Relaxed structures: MoO3

In MoO3, every O atom was replaced by S or Se. Each began in the structure of MoO3, and the atoms and the lattice relaxed within its symmetry.

MoS3 (P21/m), unstable to distortion according to a learned potential, relaxed in rVV10:
{"group": "P2_1/m", "cell": {"a": 6.13, "b": 4.469, "c": 7.402, "beta": 106.67}, "sites": [["Mo", "2e", 0.2899, 0.75, 0.2922], ["S", "2e", 0.055, 0.25, 0.6991], ["S", "2e", 0.289, 0.75, 0.0023], ["S", "2e", 0.4519, 0.25, 0.3677]]}

MoSe3 (P21/m), unstable to distortion according to a learned potential, relaxed in rVV10:
{"group": "P2_1/m", "cell": {"a": 6.603, "b": 4.666, "c": 7.582, "beta": 107.92}, "sites": [["Mo", "2e", 0.2869, 0.75, 0.2889], ["Se", "2e", 0.0537, 0.25, 0.697], ["Se", "2e", 0.276, 0.75, 0.9837], ["Se", "2e", 0.46, 0.25, 0.3596]]}
